Relaxed structures: RuIr

Films of RuIr with (001) faces were cut to different thicknesses. Each has the bulk's composition, and bare surfaces. Indices refer to the conventional cell of the ordered crystal (Pmma). On the hexagonal axes of the simpler crystal in which Ru and Ir aren't told apart, (001) is of the type {10-10}. The in-plane lattice was held at the bulk's, and all atoms relaxed.

The (001) surface of RuIr (Pmma), 4.7 Å film, relaxed in r2SCAN:
4
Lattice="4.3206 0 0 0 2.7161 0 0 0 16.1237" pbc="T T F"
Ir 3.24 1.358 6.656
Ru 1.08 0 7.231
Ru 3.24 0 8.893
Ir 1.08 1.358 9.468

The (001) surface of RuIr (Pmma), 4.7 Å film, relaxed in PBEsol:
4
Lattice="4.306 0 0 0 2.7052 0 0 0 16.1237" pbc="T T F"
Ir 3.229 1.353 6.658
Ru 1.076 0 7.236
Ru 3.229 0 8.888
Ir 1.076 1.353 9.466

The (001) surface of RuIr (Pmma), 9.4 Å film, relaxed in r2SCAN:
8
Lattice="4.3206 0 0 0 2.7161 0 0 0 20.8207" pbc="T T F"
Ir 3.24 1.358 6.626
Ru 1.08 0 7.228
Ru 3.24 0 8.866
Ir 1.08 1.358 9.608
Ir 3.24 1.358 11.213
Ru 1.08 0 11.954
Ru 3.24 0 13.593
Ir 1.08 1.358 14.194

The (001) surface of RuIr (Pmma), 9.4 Å film, relaxed in PBEsol:
8
Lattice="4.306 0 0 0 2.7052 0 0 0 20.8207" pbc="T T F"
Ir 3.229 1.353 6.639
Ru 1.076 0 7.245
Ru 3.229 0 8.873
Ir 1.076 1.353 9.611
Ir 3.229 1.353 11.209
Ru 1.076 0 11.947
Ru 3.229 0 13.576
Ir 1.076 1.353 14.182

The (001) surface of RuIr (Pmma), 14.1 Å film, relaxed in r2SCAN:
12
Lattice="4.3206 0 0 0 2.7161 0 0 0 25.5176" pbc="T T F"
Ir 3.24 1.358 6.621
Ru 1.08 0 7.227
Ru 3.24 0 8.841
Ir 1.08 1.358 9.594
Ir 3.24 1.358 11.186
Ru 1.08 0 11.958
Ru 3.24 0 13.56
Ir 1.08 1.358 14.332
Ir 3.24 1.358 15.924
Ru 1.08 0 16.677
Ru 3.24 0 18.291
Ir 1.08 1.358 18.896

The (001) surface of RuIr (Pmma), 14.1 Å film, relaxed in PBEsol:
12
Lattice="4.306 0 0 0 2.7052 0 0 0 25.5176" pbc="T T F"
Ir 3.229 1.353 6.644
Ru 1.076 0 7.253
Ru 3.229 0 8.858
Ir 1.076 1.353 9.608
Ir 3.229 1.353 11.193
Ru 1.076 0 11.963
Ru 3.229 0 13.555
Ir 1.076 1.353 14.325
Ir 3.229 1.353 15.91
Ru 1.076 0 16.659
Ru 3.229 0 18.265
Ir 1.076 1.353 18.874

The (001) surface of RuIr (Pmma), 18.8 Å film, relaxed in r2SCAN:
16
Lattice="4.3206 0 0 0 2.7161 0 0 0 30.2146" pbc="T T F"
Ir 3.24 1.358 6.603
Ru 1.08 0 7.21
Ru 3.24 0 8.821
Ir 1.08 1.358 9.581
Ir 3.24 1.358 11.176
Ru 1.08 0 11.955
Ru 3.24 0 13.54
Ir 1.08 1.358 14.316
Ir 3.24 1.358 15.899
Ru 1.08 0 16.674
Ru 3.24 0 18.26
Ir 1.08 1.358 19.039
Ir 3.24 1.358 20.634
Ru 1.08 0 21.393
Ru 3.24 0 23.004
Ir 1.08 1.358 23.612

The (001) surface of RuIr (Pmma), 18.8 Å film, relaxed in PBEsol:
16
Lattice="4.306 0 0 0 2.7052 0 0 0 30.2146" pbc="T T F"
Ir 3.229 1.353 6.636
Ru 1.076 0 7.247
Ru 3.229 0 8.85
Ir 1.076 1.353 9.606
Ir 3.229 1.353 11.193
Ru 1.076 0 11.969
Ru 3.229 0 13.546
Ir 1.076 1.353 14.319
Ir 3.229 1.353 15.896
Ru 1.076 0 16.669
Ru 3.229 0 18.246
Ir 1.076 1.353 19.022
Ir 3.229 1.353 20.609
Ru 1.076 0 21.365
Ru 3.229 0 22.968
Ir 1.076 1.353 23.579
